Computed properties of AlIn5P3As3 (Pm)

AlIn5P3As3 was built from Ga2PAs (Pm; itself made from GaAs by substitution) by replacing Ga by In, then replacing 16.7% of the In by Al in an ordered pattern.

The geometry is from PBEsol (420 eV cutoff) under symmetry constraints. Single-point runs followed with the hybrid PBE0. Values from the machine-learned potential PET-OMAD-S follow a separate relaxation.

Computing times, on virtual CPUs of a shared Intel Xeon (Granite Rapids) server
Method | k-points | One run
PBEsol | 4×6×3 | 3 min on 1 CPU
PBE0 | 2×3×2 | 7.4 min on 1 CPU
PET-OMAD-S | n/a | under 1 s on 1 CPU
One run is the wall time to compute the 12-atom cell from scratch, at fixed geometry with those k-points, plus any analysis of its bands, orbitals and charges, which differs between methods.

The formation energy's elemental references include orthorhombic P.

The crystal is monoclinic (Pm). Its primitive cell in fractional coordinates:
a, b, c = 7.234, 4.182, 10.238 Å; α, β, γ = 90°, 89.94°, 90°
P 0.3329 0 0.5849
P 0.4985 0.5 0.2541
P 0.8341 0.5 0.5795
Al 0.0001 0 0.999
In 0.3364 0 0.3362
In 0.6686 0 0.6623
In 0.4991 0.5 0.006
In 0.8305 0.5 0.3312
In 0.1652 0.5 0.6656
As 0.0017 0 0.2387
As 0.6795 0 0.9193
As 0.1534 0.5 0.9232

Property | Method and value
Band gap (eV) | PBEsol gives 0.41, PBE0 gives 1.96
Formation energy (eV/atom) | PBEsol gives −0.238, PET-OMAD-S gives −0.236
Volume per atom (Å³) | PBEsol gives 25.81, PET-OMAD-S gives 25.86
Bulk modulus (GPa) | PET-OMAD-S gives 61
Harmonic-mean electron mass (m_e) | PBEsol gives 0.035

In PBEsol the gap is direct; the valence edge is mainly As p and P p; the conduction edge is mainly In s and P s. The tight-binding model GFN1-xTB has no result, as it failed a test of convergence.

At 0 K, PET-OMAD-S finds no imaginary vibration in a supercell of 24 atoms. Its PBEsol energy of mixing from In2PAs and Al2PAs in the Pm structure is +8 meV/atom.